Relaxed structures: HfNbN2

In HfNbN2, every Hf atom was replaced by Ti, Zr or Mo. Each began in the structure of HfNbN2, and the atoms and the lattice relaxed within its symmetry.

TiNbN2 (P-6m2), relaxed in PBE (GPAW):
{"group": "P-6m2", "cell": {"a": 2.961, "c": 5.348}, "sites": [["N", "2g", 0, 0, 0.2465], ["Nb", "1f", "2/3", "1/3", 0.5], ["Ti", "1c", "1/3", "2/3", 0]]}

ZrNbN2 (P-6m2), relaxed in PBE (GPAW) (doubtful):
{"group": "P-6m2", "cell": {"a": 3.063, "c": 5.556}, "sites": [["N", "2g", 0, 0, 0.2604], ["Nb", "1f", "2/3", "1/3", 0.5], ["Zr", "1c", "1/3", "2/3", 0]]}

TiNbN2 (P-6m2), held on the lattice of HfNbN2, relaxed in PBE (GPAW):
{"group": "P-6m2", "cell": {"a": 3.051, "c": 5.557}, "sites": [["N", "2g", 0, 0, 0.2494], ["Nb", "1f", "2/3", "1/3", 0.5], ["Ti", "1c", "1/3", "2/3", 0]]}
